Relaxed structures: ZrTiNb2N4

In ZrTiNb2N4, one N atom in 16 (next to 3 Nb and 3 Ti) was replaced by O, P or S. All runs used one cell of 32 atoms, in which the atoms and the lattice relaxed.

ZrTiNb2N4 (P3m1), relaxed in HSE06:
{"group": "P3m1", "cell": {"a": 2.999, "c": 10.793}, "sites": [["N", "1c", "2/3", "1/3", 0.2522], ["N", "1c", "2/3", "1/3", 0.503], ["N", "1c", "2/3", "1/3", 0.7544], ["N", "1c", "2/3", "1/3", 0.9891], ["Nb", "1a", 0, 0, 0.631], ["Nb", "1b", "1/3", "2/3", 0.3751], ["Ti", "1b", "1/3", "2/3", 0.8783], ["Zr", "1a", 0, 0, 0.1168]]}

O substituting for N (next to 3 Nb and 3 Ti) in ZrTiNb2N4 (P3m1), 1 in 16, relaxed in r2SCAN:
{"group": "P3m1", "cell": {"a": 6.019, "c": 10.94}, "sites": [["N", "1a", 0, 0, 0.014], ["N", "1a", 0, 0, 0.4964], ["N", "1a", 0, 0, 0.7471], ["N", "3d", 0.0005, 0.5003, 0.497], ["N", "3d", 0.0006, 0.5003, 0.7467], ["N", "3d", 0.0012, 0.5006, 0.2469], ["N", "3d", 0.5003, 0.0006, 0.0101], ["Nb", "1b", "1/3", "2/3", 0.6257], ["Nb", "1c", "2/3", "1/3", 0.3686], ["Nb", "3d", 0.1686, 0.3372, 0.3713], ["Nb", "3d", 0.3326, 0.1663, 0.6251], ["O", "1a", 0, 0, 0.2474], ["Ti", "1b", "1/3", "2/3", 0.1234], ["Ti", "3d", 0.3416, 0.1708, 0.1193], ["Zr", "1c", "2/3", "1/3", 0.8799], ["Zr", "3d", 0.1662, 0.3325, 0.8828]]}

O substituting for N (next to 3 Nb and 3 Ti) in ZrTiNb2N4 (P3m1), 1 in 16, relaxed in PBEsol:
{"group": "P3m1", "cell": {"a": 5.987, "c": 10.825}, "sites": [["N", "1a", 0, 0, 0.0139], ["N", "1a", 0, 0, 0.4962], ["N", "1a", 0, 0, 0.7464], ["N", "3d", 0.0003, 0.5002, 0.497], ["N", "3d", 0.0005, 0.5003, 0.7462], ["N", "3d", 0.001, 0.5005, 0.2473], ["N", "3d", 0.5005, 0.0009, 0.0101], ["Nb", "1b", "1/3", "2/3", 0.6254], ["Nb", "1c", "2/3", "1/3", 0.3686], ["Nb", "3d", 0.1685, 0.3371, 0.3714], ["Nb", "3d", 0.3327, 0.1664, 0.6248], ["O", "1a", 0, 0, 0.248], ["Ti", "1b", "1/3", "2/3", 0.1239], ["Ti", "3d", 0.3406, 0.1703, 0.12], ["Zr", "1c", "2/3", "1/3", 0.8799], ["Zr", "3d", 0.1663, 0.3327, 0.8825]]}

O substituting for N (next to 3 Nb and 3 Ti) in ZrTiNb2N4 (P3m1), 1 in 16, relaxed in HSE06:
{"group": "P3m1", "cell": {"a": 5.985, "c": 10.864}, "sites": [["N", "1a", 0, 0, 0.014], ["N", "1a", 0, 0, 0.4964], ["N", "1a", 0, 0, 0.7474], ["N", "3d", 0.0007, 0.5004, 0.4972], ["N", "3d", 0.0009, 0.5005, 0.7468], ["N", "3d", 0.0011, 0.5005, 0.2467], ["N", "3d", 0.5004, 0.0007, 0.01], ["Nb", "1b", "1/3", "2/3", 0.6257], ["Nb", "1c", "2/3", "1/3", 0.369], ["Nb", "3d", 0.1685, 0.337, 0.3713], ["Nb", "3d", 0.3326, 0.1663, 0.6252], ["O", "1a", 0, 0, 0.2478], ["Ti", "1b", "1/3", "2/3", 0.1223], ["Ti", "3d", 0.3431, 0.1716, 0.119], ["Zr", "1c", "2/3", "1/3", 0.8796], ["Zr", "3d", 0.166, 0.3321, 0.8831]]}

P substituting for N (next to 3 Nb and 3 Ti) in ZrTiNb2N4 (P3m1), 1 in 16, relaxed in r2SCAN:
{"group": "P3m1", "cell": {"a": 6.101, "c": 10.982}, "sites": [["N", "1a", 0, 0, 0.0034], ["N", "1a", 0, 0, 0.5027], ["N", "1a", 0, 0, 0.7469], ["N", "3d", 0.0009, 0.5004, 0.2486], ["N", "3d", 0.0014, 0.5007, 0.7472], ["N", "3d", 0.0048, 0.5024, 0.0071], ["N", "3d", 0.5024, 0.0048, 0.501], ["Nb", "1b", "1/3", "2/3", 0.6268], ["Nb", "1c", "2/3", "1/3", 0.3705], ["Nb", "3d", 0.1732, 0.3464, 0.3756], ["Nb", "3d", 0.3322, 0.1661, 0.6264], ["P", "1a", 0, 0, 0.2395], ["Ti", "1b", "1/3", "2/3", 0.1233], ["Ti", "3d", 0.3572, 0.1786, 0.1152], ["Zr", "1c", "2/3", "1/3", 0.8779], ["Zr", "3d", 0.1656, 0.3313, 0.8819]]}

P substituting for N (next to 3 Nb and 3 Ti) in ZrTiNb2N4 (P3m1), 1 in 16, relaxed in PBEsol:
{"group": "P3m1", "cell": {"a": 6.066, "c": 10.872}, "sites": [["N", "1a", 0, 0, 0.0045], ["N", "1a", 0, 0, 0.5021], ["N", "1a", 0, 0, 0.7464], ["N", "3d", 0.0009, 0.5004, 0.2491], ["N", "3d", 0.0013, 0.5007, 0.7465], ["N", "3d", 0.0043, 0.5022, 0.0068], ["N", "3d", 0.5027, 0.0054, 0.501], ["Nb", "1b", "1/3", "2/3", 0.6264], ["Nb", "1c", "2/3", "1/3", 0.3703], ["Nb", "3d", 0.1733, 0.3466, 0.3762], ["Nb", "3d", 0.3325, 0.1662, 0.6262], ["P", "1a", 0, 0, 0.2396], ["Ti", "1b", "1/3", "2/3", 0.1244], ["Ti", "3d", 0.3564, 0.1782, 0.1154], ["Zr", "1c", "2/3", "1/3", 0.8778], ["Zr", "3d", 0.1659, 0.3318, 0.8815]]}

P substituting for N (next to 3 Nb and 3 Ti) in ZrTiNb2N4 (P3m1), 1 in 16, relaxed in HSE06:
{"group": "P3m1", "cell": {"a": 6.069, "c": 10.897}, "sites": [["N", "1a", 0, 0, 0.0035], ["N", "1a", 0, 0, 0.5027], ["N", "1a", 0, 0, 0.7475], ["N", "3d", 0.001, 0.5005, 0.2477], ["N", "3d", 0.0018, 0.5009, 0.7479], ["N", "3d", 0.0048, 0.5024, 0.0067], ["N", "3d", 0.5023, 0.0046, 0.5013], ["Nb", "1b", "1/3", "2/3", 0.627], ["Nb", "1c", "2/3", "1/3", 0.3707], ["Nb", "3d", 0.1732, 0.3464, 0.3758], ["Nb", "3d", 0.332, 0.166, 0.6266], ["P", "1a", 0, 0, 0.2393], ["Ti", "1b", "1/3", "2/3", 0.1229], ["Ti", "3d", 0.357, 0.1785, 0.1145], ["Zr", "1c", "2/3", "1/3", 0.878], ["Zr", "3d", 0.1656, 0.3311, 0.8823]]}

S substituting for N (next to 3 Nb and 3 Ti) in ZrTiNb2N4 (P3m1), 1 in 16, relaxed in r2SCAN:
{"group": "P3m1", "cell": {"a": 6.079, "c": 11.041}, "sites": [["N", "1a", 0, 0, 0.0041], ["N", "1a", 0, 0, 0.5021], ["N", "1a", 0, 0, 0.747], ["N", "3d", 0.0013, 0.5006, 0.7468], ["N", "3d", 0.0021, 0.5011, 0.249], ["N", "3d", 0.0032, 0.5016, 0.0071], ["N", "3d", 0.5018, 0.0035, 0.5007], ["Nb", "1b", "1/3", "2/3", 0.6275], ["Nb", "1c", "2/3", "1/3", 0.37], ["Nb", "3d", 0.1736, 0.3472, 0.3772], ["Nb", "3d", 0.3321, 0.1661, 0.6267], ["S", "1a", 0, 0, 0.2408], ["Ti", "1b", "1/3", "2/3", 0.1238], ["Ti", "3d", 0.3577, 0.1788, 0.1137], ["Zr", "1c", "2/3", "1/3", 0.8769], ["Zr", "3d", 0.1657, 0.3313, 0.8814]]}

S substituting for N (next to 3 Nb and 3 Ti) in ZrTiNb2N4 (P3m1), 1 in 16, relaxed in PBEsol:
{"group": "P3m1", "cell": {"a": 6.045, "c": 10.92}, "sites": [["N", "1a", 0, 0, 0.0052], ["N", "1a", 0, 0, 0.5017], ["N", "1a", 0, 0, 0.7466], ["N", "3d", 0.0012, 0.5006, 0.7463], ["N", "3d", 0.0019, 0.5009, 0.2492], ["N", "3d", 0.0031, 0.5015, 0.0069], ["N", "3d", 0.5023, 0.0045, 0.5007], ["Nb", "1b", "1/3", "2/3", 0.627], ["Nb", "1c", "2/3", "1/3", 0.3698], ["Nb", "3d", 0.1735, 0.3471, 0.3776], ["Nb", "3d", 0.3324, 0.1662, 0.6266], ["S", "1a", 0, 0, 0.2412], ["Ti", "1b", "1/3", "2/3", 0.1245], ["Ti", "3d", 0.3555, 0.1778, 0.1141], ["Zr", "1c", "2/3", "1/3", 0.8771], ["Zr", "3d", 0.166, 0.332, 0.8811]]}

S substituting for N (next to 3 Nb and 3 Ti) in ZrTiNb2N4 (P3m1), 1 in 16, relaxed in HSE06:
{"group": "P3m1", "cell": {"a": 6.043, "c": 10.968}, "sites": [["N", "1a", 0, 0, 0.004], ["N", "1a", 0, 0, 0.5021], ["N", "1a", 0, 0, 0.7473], ["N", "3d", 0.0016, 0.5008, 0.7468], ["N", "3d", 0.002, 0.501, 0.2489], ["N", "3d", 0.0027, 0.5014, 0.007], ["N", "3d", 0.5017, 0.0033, 0.5007], ["Nb", "1b", "1/3", "2/3", 0.6275], ["Nb", "1c", "2/3", "1/3", 0.3705], ["Nb", "3d", 0.1734, 0.3468, 0.3773], ["Nb", "3d", 0.3322, 0.1661, 0.6268], ["S", "1a", 0, 0, 0.2405], ["Ti", "1b", "1/3", "2/3", 0.1226], ["Ti", "3d", 0.3589, 0.1795, 0.1138], ["Zr", "1c", "2/3", "1/3", 0.8765], ["Zr", "3d", 0.1654, 0.3309, 0.8816]]}
